Relaxed structures: HfZr3S8

In HfZr3S8, one Zr atom in 6 (site 1 of 3) was replaced by Y or Ta. All runs used one cell of 24 atoms, in which the atoms and the lattice relaxed.

Y substituting for Zr (site 1 of 3) in HfZr3S8 (Pm), 1 in 6, relaxed in PBEsol (GPAW):
24
Lattice="0 -7.5834 0 6.47 -3.7917 0.0054 -0.0296 3.7917 9.7344" pbc="T T T"
S 0.808 -5.688 1.035
S 0.796 -1.896 1.103
S 4.001 -5.688 1.158
S 3.962 -1.896 1.187
Zr 5.605 -7.599 1.757
Zr 5.605 -3.776 1.757
Zr 2.39 -5.688 3.108
Zr 2.354 -1.896 3.148
S 0.743 -3.82 3.714
S 0.743 0.028 3.714
S 4.036 -7.588 3.831
S 4.036 -3.787 3.831
S 2.459 -5.688 5.847
S 2.396 -1.896 5.862
S 5.687 -5.688 6.002
S 5.605 -1.896 6.008
Hf 4.066 -3.79 6.611
Hf 4.066 -0.002 6.611
Zr 0.833 -1.896 7.961
Y 0.844 1.896 8.037
S 2.53 -3.678 8.578
S 2.53 -0.114 8.578
S 5.594 -7.473 8.72
S 5.594 -3.902 8.72

Ta substituting for Zr (site 1 of 3) in HfZr3S8 (Pm), 1 in 6, relaxed in PBEsol (GPAW):
24
Lattice="0 -7.3739 0 6.4753 -3.6869 0.0177 -0.0113 3.6869 9.6684" pbc="T T T"
S 0.817 -5.53 1.01
S 0.821 -1.843 0.97
S 4 -9.217 1.115
S 3.967 -5.53 1.143
Zr 5.618 -7.367 1.77
Zr 5.618 -3.693 1.77
Zr 2.364 -5.53 3.09
Zr 2.394 -1.843 3.06
S 0.742 -3.667 3.701
S 0.742 -0.019 3.701
S 4.052 -7.371 3.848
S 4.052 -3.69 3.848
S 2.393 -5.53 5.909
S 2.428 -1.843 5.876
S 5.705 -5.53 6.005
S 5.765 -1.843 6.021
Hf 4.083 -3.685 6.603
Hf 4.083 -0.002 6.603
Zr 0.841 -1.843 7.931
Ta 0.841 1.843 7.897
S 2.451 -3.771 8.532
S 2.451 0.084 8.532
S 5.67 -3.597 8.651
S 5.67 -0.09 8.651
